Relaxed structures: SnSi5Ge6

In SnSi5Ge6, one Si atom in 10 (site 4 of 5) was replaced by B, Al or Ga. All runs used one cell of 24 atoms, in which the atoms and the lattice relaxed.

B substituting for Si (site 4 of 5) in SnSi5Ge6 (Pm), 1 in 10, relaxed in r2SCAN (VASP):
24
Lattice="0 7.7943 0 -6.8576 3.8972 -0.0122 0.0172 -3.8972 9.7165" pbc="T T T"
Ge -0.156 0.009 2.234
Ge -0.156 3.889 2.234
Ge -3.273 1.949 2.4
Ge -3.279 5.846 2.363
Si -2.26 -0.017 3.309
Sn -5.694 1.949 3.305
Si -2.26 3.915 3.309
Sn -5.675 5.846 3.291
Ge -2.179 -0.168 5.747
Ge -2.179 4.065 5.747
Ge -5.92 1.949 5.913
Ge -5.71 5.846 5.881
Si -4.524 0.028 6.533
Si -1.179 1.949 6.452
Si -4.524 3.869 6.533
B -1.168 5.846 6.486
Ge -1.172 -1.949 8.608
Ge -1.151 1.949 8.831
Ge -4.542 -0.01 8.938
Ge -4.542 3.907 8.938
Si -0.024 -0.04 9.579
Si -0.024 3.937 9.579
Si -3.342 -1.949 9.707
Si -3.386 1.949 9.709

B substituting for Si (site 4 of 5) in SnSi5Ge6 (Pm), 1 in 10, relaxed in PBE (GPAW):
24
Lattice="0 7.8795 0 -6.937 3.9397 -0.0132 0.0186 -3.9397 9.8281" pbc="T T T"
Ge -0.158 0.009 2.259
Ge -0.158 3.931 2.259
Ge -3.308 1.97 2.428
Ge -3.32 5.91 2.392
Sn -5.757 1.97 3.343
Sn -5.741 5.91 3.334
Si -2.286 -0.019 3.351
Si -2.286 3.959 3.351
Ge -2.198 -0.177 5.818
Ge -2.198 4.117 5.818
Ge -5.997 1.97 5.981
Ge -5.776 5.91 5.954
Si -1.195 1.97 6.525
Si -4.574 0.031 6.605
Si -4.574 3.909 6.605
B -1.179 5.91 6.557
Ge -1.185 -1.97 8.695
Ge -1.163 1.97 8.933
Ge -4.594 -0.011 9.039
Ge -4.594 3.951 9.039
Si -0.024 -0.043 9.685
Si -0.024 3.983 9.685
Si -3.377 -1.97 9.816
Si -3.425 1.97 9.82

Al substituting for Si (site 4 of 5) in SnSi5Ge6 (Pm), 1 in 10, relaxed in r2SCAN (VASP):
24
Lattice="0 7.9625 0 -6.9367 3.9812 -0.0392 0.0552 -3.9812 9.816" pbc="T T T"
Ge -0.126 -0.02 2.328
Ge -3.349 1.991 2.348
Ge -0.126 4.001 2.328
Ge -3.332 5.972 2.378
Si -2.322 0.02 3.255
Sn -5.751 1.991 3.326
Si -2.322 3.961 3.255
Sn -5.762 5.972 3.272
Ge -2.277 0.016 5.675
Ge -2.277 3.965 5.675
Ge -5.706 1.991 5.92
Ge -5.739 5.972 5.885
Si -1.166 1.991 6.507
Al -1.157 5.972 6.523
Si -4.534 0.014 6.582
Si -4.534 3.967 6.582
Ge -1.127 1.991 8.922
Ge -1.111 -1.991 8.975
Ge -4.55 -0.003 9.01
Ge -4.55 3.984 9.01
Si -3.389 -1.991 9.791
Si 0.029 0 9.753
Si -3.39 1.991 9.795
Si 0.029 3.981 9.753

Al substituting for Si (site 4 of 5) in SnSi5Ge6 (Pm), 1 in 10, relaxed in PBE (GPAW):
24
Lattice="0 8.0556 0 -7.0244 4.0278 -0.0405 0.0572 -4.0278 9.932" pbc="T T T"
Ge -0.126 -0.024 2.358
Ge -3.392 2.014 2.374
Ge -0.126 4.052 2.358
Ge -3.379 6.042 2.406
Si -2.352 0.02 3.293
Si -2.352 4.008 3.293
Sn -5.837 6.042 3.31
Sn -5.817 2.014 3.37
Ge -2.302 0.013 5.743
Ge -2.302 4.014 5.743
Ge -5.782 2.014 5.994
Ge -5.811 6.042 5.953
Si -1.179 2.014 6.583
Al -1.17 6.042 6.598
Si -4.589 0.014 6.658
Si -4.589 4.014 6.658
Ge -1.142 2.014 9.028
Ge -1.123 -2.014 9.078
Ge -4.608 -0.004 9.114
Ge -4.608 4.031 9.114
Si -3.43 -2.014 9.903
Si 0.032 0.001 9.869
Si -3.434 2.014 9.909
Si 0.032 4.026 9.869

Ga substituting for Si (site 4 of 5) in SnSi5Ge6 (Pm), 1 in 10, relaxed in r2SCAN (VASP):
24
Lattice="0 7.9586 0 -6.9261 3.9793 -0.0362 0.051 -3.9793 9.8059" pbc="T T T"
Si -3.44 5.969 -0.018
Ge -0.124 -0.017 2.323
Ge -0.124 3.996 2.323
Ge -3.337 1.99 2.351
Ge -3.325 5.969 2.379
Si -2.314 0.016 3.257
Sn -5.743 1.99 3.316
Si -2.314 3.963 3.257
Sn -5.753 5.969 3.27
Ge -2.272 0.008 5.68
Ge -2.272 3.971 5.68
Ge -5.718 1.99 5.91
Ge -5.733 5.969 5.881
Si -1.164 1.99 6.505
Ga -1.167 5.969 6.517
Si -4.537 0.014 6.58
Si -4.537 3.965 6.58
Ge -1.113 -1.99 8.948
Ge -1.128 1.99 8.915
Ge -4.547 -0.002 9.004
Ge -4.547 3.982 9.004
Si 0.024 -0.001 9.739
Si 0.024 3.981 9.739
Si -3.386 -1.99 9.781

Ga substituting for Si (site 4 of 5) in SnSi5Ge6 (Pm), 1 in 10, relaxed in PBE (GPAW):
24
Lattice="0 8.057 0 -7.0181 4.0285 -0.0397 0.056 -4.0285 9.9245" pbc="T T T"
Ge -0.124 -0.021 2.356
Ge -3.383 2.014 2.375
Ge -0.124 4.049 2.356
Ge -3.374 6.043 2.408
Si -2.347 0.017 3.292
Si -2.347 4.011 3.292
Sn -5.831 6.043 3.307
Sn -5.814 2.014 3.358
Ge -2.3 0.011 5.745
Ge -2.3 4.017 5.745
Ge -5.807 6.043 5.948
Ge -5.786 2.014 5.982
Si -1.176 2.014 6.582
Ga -1.179 6.043 6.592
Si -4.592 0.014 6.656
Si -4.592 4.015 6.656
Ge -1.141 2.014 9.024
Ge -1.121 -2.014 9.062
Ge -4.604 -0.003 9.11
Ge -4.604 4.032 9.11
Si -3.426 -2.014 9.894
Si 0.031 0.001 9.859
Si -3.431 2.014 9.904
Si 0.031 4.028 9.859
